Relaxed structures: MgNi2AgGe2

Films of MgNi2AgGe2 with (100) faces were cut to different thicknesses. Each has the bulk's composition, and bare surfaces. Indices refer to the conventional cell of the ordered crystal (Pmn21). The in-plane lattice was held at the bulk's, and all atoms relaxed.

The (100) surface of MgNi2AgGe2 (Pmn21), 4.0 Å film, relaxed in PBE (VASP):
12
Lattice="6.6372 0 0 0 6.852 0 0 0 15.024" pbc="T T F"
Ge 6.147 4.539 6.228
Ge 2.793 5.761 6.318
Ag 4.933 1.013 6.579
Mg 1.675 2.345 6.584
Ni 3.971 3.863 6.914
Ni 0.596 6.461 6.967
Ni 2.666 0.437 8.11
Ni 6.041 3.035 8.057
Ag 1.704 4.439 8.445
Mg 4.962 5.771 8.44
Ge 3.844 2.335 8.706
Ge 0.49 1.113 8.796

The (100) surface of MgNi2AgGe2 (Pmn21), 6.1 Å film, relaxed in PBE (VASP):
18
Lattice="6.6372 0 0 0 6.852 0 0 0 17.0479" pbc="T T F"
Ag 5.67 1.762 6.173
Mg 1.885 2.146 6.402
Ge 6.104 4.449 6.373
Ge 2.683 5.614 6.44
Ni 0.57 6.461 6.77
Ni 3.928 3.821 7.065
Ni 2.476 0.054 8.524
Ge 0.309 1.119 8.524
Ge 3.783 1.959 8.524
Ni 5.875 3.23 8.524
Ag 1.605 4.257 8.524
Mg 4.944 5.973 8.524
Ni 3.928 3.821 9.983
Ni 0.57 6.461 10.278
Mg 1.885 2.146 10.645
Ge 2.683 5.614 10.608
Ge 6.104 4.449 10.675
Ag 5.67 1.762 10.875

The (100) surface of MgNi2AgGe2 (Pmn21), 8.1 Å film, relaxed in PBE (VASP):
24
Lattice="6.6372 0 0 0 6.852 0 0 0 19.0719" pbc="T T F"
Ge 6.238 4.439 6.247
Ge 2.818 5.789 6.301
Mg 1.607 2.319 6.626
Ag 4.91 1.071 6.715
Ni 4.01 3.853 6.747
Ni 0.636 6.471 6.776
Ni 2.659 0.383 8.321
Ni 6.011 3.097 8.303
Mg 4.934 5.667 8.43
Ag 1.678 4.565 8.539
Ge 0.302 0.859 8.689
Ge 3.645 2.599 8.655
Ge 6.335 4.285 10.382
Ge 2.993 6.025 10.417
Ag 4.959 1.139 10.533
Mg 1.704 2.241 10.642
Ni 3.979 3.809 10.751
Ni 0.626 6.523 10.769
Ni 2.628 0.427 12.325
Ni 6.002 3.045 12.296
Ag 1.727 4.497 12.357
Mg 5.03 5.745 12.445
Ge 0.399 1.013 12.825
Ge 3.819 2.363 12.771
